Relaxed structures: InAl5As3Sb3

In InAl5As3Sb3, one In atom in 4 was replaced by Si or Pb. All runs used one cell of 48 atoms, in which the atoms and the lattice relaxed.

InAl5As3Sb3 (P3m1), relaxed in N12 (VASP):
{"group": "P3m1", "cell": {"a": 4.208, "c": 20.61}, "sites": [["Al", "1a", 0, 0, 0.4972], ["Al", "1a", 0, 0, 0.9987], ["Al", "1b", "1/3", "2/3", 0.8248], ["Al", "1c", "2/3", "1/3", 0.1729], ["Al", "1c", "2/3", "1/3", 0.6717], ["As", "1b", "1/3", "2/3", 0.4633], ["As", "1c", "2/3", "1/3", 0.2905], ["As", "1c", "2/3", "1/3", 0.7903], ["In", "1b", "1/3", "2/3", 0.3354], ["Sb", "1a", 0, 0, 0.1268], ["Sb", "1a", 0, 0, 0.6255], ["Sb", "1b", "1/3", "2/3", 0.953]]}

Si substituting for In in InAl5As3Sb3 (P3m1), 1 in 4, relaxed in r2SCAN (VASP):
{"group": "P3m1", "cell": {"a": 8.489, "c": 20.657}, "sites": [["Al", "1a", 0, 0, 0.1766], ["Al", "1b", "1/3", "2/3", 0.5036], ["Al", "1b", "1/3", "2/3", 0.9962], ["Al", "1c", "2/3", "1/3", 0.3313], ["Al", "1c", "2/3", "1/3", 0.8275], ["Al", "3d", 0.001, 0.5005, 0.1758], ["Al", "3d", 0.1628, 0.3257, 0.8239], ["Al", "3d", 0.1664, 0.3329, 0.3293], ["Al", "3d", 0.3332, 0.1666, 0.0016], ["Al", "3d", 0.3345, 0.1672, 0.5062], ["As", "1a", 0, 0, 0.5474], ["As", "1c", "2/3", "1/3", 0.2111], ["As", "1c", "2/3", "1/3", 0.7097], ["As", "3d", 0.0001, 0.5, 0.5369], ["As", "3d", 0.1557, 0.3113, 0.7043], ["As", "3d", 0.1668, 0.3335, 0.2103], ["In", "3d", 0.5006, 0.0013, 0.664], ["Sb", "1a", 0, 0, 0.0474], ["Sb", "1b", "1/3", "2/3", 0.3749], ["Sb", "1b", "1/3", "2/3", 0.8644], ["Sb", "3d", 0.0027, 0.5013, 0.0461], ["Sb", "3d", 0.3308, 0.1654, 0.377], ["Sb", "3d", 0.3331, 0.1665, 0.8728], ["Si", "1a", 0, 0, 0.6655]]}

Si substituting for In in InAl5As3Sb3 (P3m1), 1 in 4, relaxed in PBEsol (VASP):
{"group": "P3m1", "cell": {"a": 8.472, "c": 20.609}, "sites": [["Al", "1a", 0, 0, 0.177], ["Al", "1b", "1/3", "2/3", 0.5037], ["Al", "1b", "1/3", "2/3", 0.9953], ["Al", "1c", "2/3", "1/3", 0.3315], ["Al", "1c", "2/3", "1/3", 0.8282], ["Al", "3d", 0.001, 0.5005, 0.1761], ["Al", "3d", 0.1624, 0.3249, 0.8238], ["Al", "3d", 0.1665, 0.333, 0.3295], ["Al", "3d", 0.3332, 0.1666, 0.0021], ["Al", "3d", 0.3339, 0.167, 0.5064], ["As", "1a", 0, 0, 0.5466], ["As", "1c", "2/3", "1/3", 0.2109], ["As", "1c", "2/3", "1/3", 0.71], ["As", "3d", 0.0003, 0.5002, 0.5367], ["As", "3d", 0.1558, 0.3116, 0.7038], ["As", "3d", 0.1668, 0.3335, 0.2102], ["In", "3d", 0.5018, 0.0036, 0.6635], ["Sb", "1a", 0, 0, 0.0479], ["Sb", "1b", "1/3", "2/3", 0.375], ["Sb", "1b", "1/3", "2/3", 0.8635], ["Sb", "3d", 0.0035, 0.5018, 0.0462], ["Sb", "3d", 0.3308, 0.1654, 0.3772], ["Sb", "3d", 0.3329, 0.1664, 0.8732], ["Si", "1a", 0, 0, 0.6643]]}

Si substituting for In in InAl5As3Sb3 (P3m1), 1 in 4, relaxed in N12 (VASP):
{"group": "P3m1", "cell": {"a": 8.406, "c": 20.453}, "sites": [["Al", "1a", 0, 0, 0.1771], ["Al", "1b", "1/3", "2/3", 0.5032], ["Al", "1b", "1/3", "2/3", 0.9952], ["Al", "1c", "2/3", "1/3", 0.3312], ["Al", "1c", "2/3", "1/3", 0.828], ["Al", "3d", 0.0012, 0.5006, 0.1758], ["Al", "3d", 0.1622, 0.3244, 0.8239], ["Al", "3d", 0.1664, 0.3328, 0.3296], ["Al", "3d", 0.3331, 0.1666, 0.0023], ["Al", "3d", 0.3341, 0.1671, 0.5064], ["As", "1a", 0, 0, 0.5471], ["As", "1c", "2/3", "1/3", 0.2108], ["As", "1c", "2/3", "1/3", 0.7102], ["As", "3d", 0.0003, 0.5002, 0.5361], ["As", "3d", 0.1549, 0.3099, 0.7041], ["As", "3d", 0.1668, 0.3336, 0.2104], ["In", "3d", 0.5015, 0.003, 0.6635], ["Sb", "1a", 0, 0, 0.048], ["Sb", "1b", "1/3", "2/3", 0.3748], ["Sb", "1b", "1/3", "2/3", 0.8634], ["Sb", "3d", 0.0037, 0.5018, 0.046], ["Sb", "3d", 0.331, 0.1655, 0.3771], ["Sb", "3d", 0.3331, 0.1665, 0.8734], ["Si", "1a", 0, 0, 0.6648]]}

Pb substituting for In in InAl5As3Sb3 (P3m1), 1 in 4, spin-polarized, relaxed in r2SCAN (VASP):
{"group": "P3m1", "cell": {"a": 8.517, "c": 20.892}, "sites": [["Al", "1a", 0, 0, 0.1753], ["Al", "1b", "1/3", "2/3", 0.0038], ["Al", "1b", "1/3", "2/3", 0.5024], ["Al", "1c", "2/3", "1/3", 0.3266], ["Al", "1c", "2/3", "1/3", 0.8273], ["Al", "3d", 0.1668, 0.3336, 0.3279], ["Al", "3d", 0.1682, 0.3363, 0.8294], ["Al", "3d", 0.3335, 0.1667, 0.0014], ["Al", "3d", 0.3354, 0.1677, 0.5007], ["Al", "3d", 0.5001, 0.0002, 0.1754], ["As", "1a", 0, 0, 0.5287], ["As", "1c", "2/3", "1/3", 0.2091], ["As", "1c", "2/3", "1/3", 0.7097], ["As", "3d", 0.1667, 0.3335, 0.2098], ["As", "3d", 0.1739, 0.3477, 0.7124], ["As", "3d", 0.5, 0.0001, 0.5367], ["In", "3d", 0.5008, 0.0017, 0.664], ["Pb", "1a", 0, 0, 0.6643], ["Sb", "1a", 0, 0, 0.047], ["Sb", "1b", "1/3", "2/3", 0.3742], ["Sb", "1b", "1/3", "2/3", 0.8768], ["Sb", "3d", 0.3337, 0.1669, 0.8733], ["Sb", "3d", 0.3347, 0.1673, 0.373], ["Sb", "3d", 0.5006, 0.0011, 0.0476]]}

Pb substituting for In in InAl5As3Sb3 (P3m1), 1 in 4, spin-polarized, relaxed in PBEsol (VASP):
{"group": "P3m1", "cell": {"a": 8.51, "c": 20.823}, "sites": [["Al", "1a", 0, 0, 0.1757], ["Al", "1b", "1/3", "2/3", 0.004], ["Al", "1b", "1/3", "2/3", 0.5025], ["Al", "1c", "2/3", "1/3", 0.3273], ["Al", "1c", "2/3", "1/3", 0.8275], ["Al", "3d", 0.1668, 0.3336, 0.328], ["Al", "3d", 0.1681, 0.3362, 0.8291], ["Al", "3d", 0.3333, 0.1666, 0.0014], ["Al", "3d", 0.3355, 0.1678, 0.5013], ["Al", "3d", 0.5002, 0.0003, 0.1758], ["As", "1a", 0, 0, 0.5303], ["As", "1c", "2/3", "1/3", 0.2092], ["As", "1c", "2/3", "1/3", 0.7094], ["As", "3d", 0.1667, 0.3335, 0.2096], ["As", "3d", 0.1741, 0.3481, 0.7114], ["As", "3d", 0.5, 0, 0.5364], ["In", "3d", 0.5014, 0.0027, 0.6633], ["Pb", "1a", 0, 0, 0.6648], ["Sb", "1a", 0, 0, 0.0471], ["Sb", "1b", "1/3", "2/3", 0.3743], ["Sb", "1b", "1/3", "2/3", 0.8765], ["Sb", "3d", 0.3335, 0.1668, 0.8731], ["Sb", "3d", 0.334, 0.167, 0.3734], ["Sb", "3d", 0.5007, 0.0014, 0.0476]]}

Pb substituting for In in InAl5As3Sb3 (P3m1), 1 in 4, spin-polarized, relaxed in N12 (VASP):
{"group": "P3m1", "cell": {"a": 8.445, "c": 20.687}, "sites": [["Al", "1a", 0, 0, 0.1754], ["Al", "1b", "1/3", "2/3", 0.0037], ["Al", "1b", "1/3", "2/3", 0.5021], ["Al", "1c", "2/3", "1/3", 0.3263], ["Al", "1c", "2/3", "1/3", 0.8276], ["Al", "3d", 0.1669, 0.3338, 0.3272], ["Al", "3d", 0.1677, 0.3354, 0.8303], ["Al", "3d", 0.3336, 0.1668, 0.0022], ["Al", "3d", 0.3355, 0.1678, 0.5004], ["Al", "3d", 0.5001, 0.0002, 0.1754], ["As", "1a", 0, 0, 0.5289], ["As", "1c", "2/3", "1/3", 0.2087], ["As", "1c", "2/3", "1/3", 0.7099], ["As", "3d", 0, 0.5, 0.536], ["As", "3d", 0.1667, 0.3335, 0.2091], ["As", "3d", 0.1739, 0.3478, 0.713], ["In", "3d", 0.501, 0.0019, 0.6638], ["Pb", "1a", 0, 0, 0.6647], ["Sb", "1a", 0, 0, 0.0471], ["Sb", "1b", "1/3", "2/3", 0.3738], ["Sb", "1b", "1/3", "2/3", 0.8767], ["Sb", "3d", 0.3341, 0.1671, 0.3725], ["Sb", "3d", 0.3343, 0.1672, 0.8741], ["Sb", "3d", 0.5004, 0.0008, 0.0476]]}
